Tetragonal TmMn4C4 from first principles

The starting structure is that of YRh4B4 (P42/nmc), with Y replaced by Tm, Rh replaced by Mn, and B replaced by C.

VASP relaxed the atoms and the lattice in PBE, with PBE PAW potentials (C, Mn_pv, Tm_3), a 520 eV cutoff, Gaussian smearing of 0.1 eV and 6×6×4 k-points along the computed cell's own vectors. The spins are collinear and spin–orbit coupling is left out, so no moment has an orbital part. An atom's moment is the part within a sphere round it, so the atoms' moments needn't add up to the cell's. In a test, a search of spin orders like the one below ended with antiparallel spins for three in four known antiferromagnets, and with parallel ones for seven in eight ferromagnets.

Computing times, on virtual CPUs of a shared Intel Xeon server
Method | k-points | Work | Runs | Total CPU time
PBE (VASP) | 6×6×4 | 1 cell of 18 atoms, relaxed | 7 | 2.4 h
A total includes any relaxation, mostly from another method's geometry, and further runs for band edges, spin states, other properties or references, whose cells and meshes can differ.

The 4f electrons of Tm are frozen in the core, as in Tm³⁺, so no computed moment includes theirs. By Hund's rules the free ion has 7 μB, from spin and orbit together, and a crystal's field can lower that. The PBE formation energy is against the pure elements, each relaxed by the same method, and has no fitted corrections. In a test on known compounds, such values lay typically 0.05 eV per atom from measured enthalpies, and over 0.18 in one case of ten.

The crystal is tetragonal (P42/nmc). Its 18-atom cell in POSCAR format:
TmMn4C4
1.0
4.8652 0 0
0 4.8652 0
0 0 6.9795
C Mn Tm
8 8 2
Direct
0.1574 0.5 0.6441
0.5 0.8426 0.3559
0.8426 0.5 0.6441
0.5 0.1574 0.3559
0 0.3426 0.1441
0 0.6574 0.1441
0.3426 0 0.8559
0.6574 0 0.8559
0.7437 0.5 0.3611
0.5 0.2563 0.6389
0 0.2437 0.8611
0 0.7563 0.8611
0.2437 0 0.1389
0.7563 0 0.1389
0.5 0.7437 0.6389
0.2563 0.5 0.3611
0 0 0.5
0.5 0.5 0

Spin moments in μB, without the 4f electrons of Tm, in the same order of atoms:
PBE: −0.01 −0.01 −0.01 −0.01 0.01 0.01 0.01 0.01 0.43 0.43 −0.43 −0.43 −0.43 −0.43 0.43 0.43 −0.01 0.01

Property | Method and value
Net spin moment of the 18-atom cell, without the 4f electrons of Tm | PBE gives 0.00 μB
Formation energy | PBE gives 0.070 eV/atom
Volume | PBE gives 9.18 Å³ per atom

In PBE the state given has antiparallel spins that cancel, and no gap or one of under 0.1 eV. Its spins started with sizes of 4 μB on Mn. The crystal was first relaxed from a start with parallel spins, and two other patterns of signs were then tried at that geometry. The lower lay 2 meV per atom of Mn below the first state, so it was relaxed in its turn and is the one given. The first had parallel spins, with a net moment of 1.16 μB for this cell. So small a difference leaves the true order open. The relaxation kept the symmetry of the atoms and their starting spins. Any distortions of under 0.02 Å were then averaged out.

As the formation energy is positive, the crystal is unstable against its elements in this method.